RuSbP (Pmn21)

The starting structure is a calculated one from the Open Quantum Materials Database.

Method
VASP relaxed the cell in r2SCAN, with PBE PAW potentials (P, Ru_pv, Sb), a 450 eV cutoff, Gaussian smearing of 0.1 eV. That geometry also served for the hybrid HSE06 (VASP). A copy was also relaxed with PBEsol (VASP) and the machine-learned potential SevenNet-l3i5.

Computing times, on virtual CPUs of a shared Intel Xeon server
Method | k-points | One run
r2SCAN (VASP) | 13×7×6 | not given
r2SCAN (GPAW) | 13×7×6 | 3 min on 8 CPUs
PBEsol (VASP) | 13×7×6 | not given
rSCAN (VASP) | 13×7×6 | not given
mTASK (VASP) | 13×7×6 | not given
HSE06 (VASP) | 7×4×4 | not given
PBEsol0 (VASP) | 5×3×3 | not given
SevenNet-l3i5 | n/a | under 1 s on 1 CPU
PBEsol+DMFT (w2dynamics) | 12×6×6 | not given
One run is the wall time to compute the 6-atom cell from scratch, at fixed geometry with those k-points, plus any analysis of its bands, orbitals and charges, which differs between methods. Semilocal runs correct the energies, forces and stresses of PBEsol0 (VASP) for a coarse k-mesh, and a single run's time leaves them out. DMFT's k-points and times are for primitive cells, which can have fewer atoms, and one run covers its bands and all the iterations of its loop.

Spin-orbit coupling is left out of the properties listed below, though the crystal holds Sb. The formation energy's elemental references include orthorhombic P.

Structure
The crystal is orthorhombic (Pmn21). Its primitive cell in extended XYZ format, in Å:
6
Lattice="3.0672 0 0 0 5.5576 0 0 0 6.3042" pbc="T T T"
P 0 0.349 4.082
P 1.534 5.208 0.929
Ru 0 1.188 0.005
Ru 1.534 4.369 3.157
Sb 0 2.296 2.39
Sb 1.534 3.262 5.542

Properties
Band gap (eV): r2SCAN gives 0.27, HSE06 gives 0.68, PBEsol gives 0.08
Formation energy (eV/atom): r2SCAN gives −0.429, PBEsol gives −0.423, SevenNet-l3i5 gives −0.425
Volume per atom (Å³): r2SCAN gives 17.91, PBEsol gives 17.53, SevenNet-l3i5 gives 18.00
Bulk modulus (GPa): r2SCAN gives 155, PBEsol gives 162, SevenNet-l3i5 gives 141
Shear modulus (GPa): r2SCAN gives 109, PBEsol gives 106, SevenNet-l3i5 gives 55
Debye temperature from elasticity (K): r2SCAN gives 470, PBEsol gives 461, SevenNet-l3i5 gives 338
Highest TO phonon at Γ (cm⁻¹): PBEsol gives 433, SevenNet-l3i5 gives 394

The hybrid PBEsol0 in the program VASP disagrees on the band gap, giving 1.44 eV. Dynamical mean-field theory (PBEsol+DMFT in w2dynamics; U = 4.7 eV and J = 0.62 eV on Ru d; a static U of 2 eV on P p and 2 eV on Sb p) describes the paramagnet at 600 K. Such results depend on U and J, and some true Mott insulators stay metals. The paramagnet is a semimetal, or has a gap too narrow to survive at this temperature. It has no large unscreened d moment.

Stability
At 0 K, PBEsol finds no imaginary vibration at the zone centre.